Crystal record: Fe2PtPd (Pmm2)

This crystal was derived from Fe2PtNi (Pmm2; itself made from Fe3Pt by substitution) by replacing Ni by Pd.

Structure relaxed by PBEsol in the program VASP. Also run on that structure: r2SCAN (VASP). Relaxed separately: the machine-learned potential PET-OMat-S.

Computing times, on virtual CPUs of a shared server
Method | k-points | Work | Runs | Total CPU time
r2SCAN (VASP) | 9×9×3 | 4 cells of 12 atoms, fixed geometry | 14 | 7.6 h
PET-OMat-S | n/a | 4 cells of 12 atoms, relaxed, some with phonons and elastic constants | 280 | 2.6 min
This crystal was computed as one of a series. A total includes any relaxation, mostly from another method's geometry, and further runs for band edges, spin states, other properties or references, whose cells and meshes can differ.

Bulk Fe2PtPd was computed with parallel spins. At its relaxed geometry under PBEsol, one antiparallel start ends about 115 meV per magnetic atom higher, and no other order was tried.

The crystal is orthorhombic (Pmm2). Its primitive cell in JSON:
{"lattice_angstrom": [[3.7739, 0.0, 0.0], [0.0, 3.7692, 0.0], [0.0, 0.0, 11.2029]], "species": ["Fe", "Fe", "Fe", "Fe", "Fe", "Fe", "Pd", "Pd", "Pd", "Pt", "Pt", "Pt"], "fractional": [[0.0, 0.5, 0.8309], [0.5, 0.0, 0.8315], [0.0, 0.5, 0.4989], [0.5, 0.0, 0.5005], [0.0, 0.5, 0.1725], [0.5, 0.5, 0.3368], [0.5, 0.5, 0.9949], [0.5, 0.5, 0.6653], [0.5, 0.0, 0.171], [0.0, 0.0, 0.9944], [0.0, 0.0, 0.6646], [0.0, 0.0, 0.3387]]}

Formation energy (eV/atom): PBEsol gives −0.109, PET-OMat-S gives −0.140
Spin moment per atom (μB): PBEsol gives 1.59, r2SCAN gives 1.71
Volume per atom (Å³): PBEsol gives 13.28, PET-OMat-S gives 13.90
Bulk modulus (GPa): PET-OMat-S gives 127

It has no band gap in PBEsol, and the states at the Fermi level are mainly Fe d. The force field EAM disagrees on the bulk modulus, giving 175 GPa.

At 0 K, PET-OMat-S finds no imaginary vibration in a supercell of 48 atoms.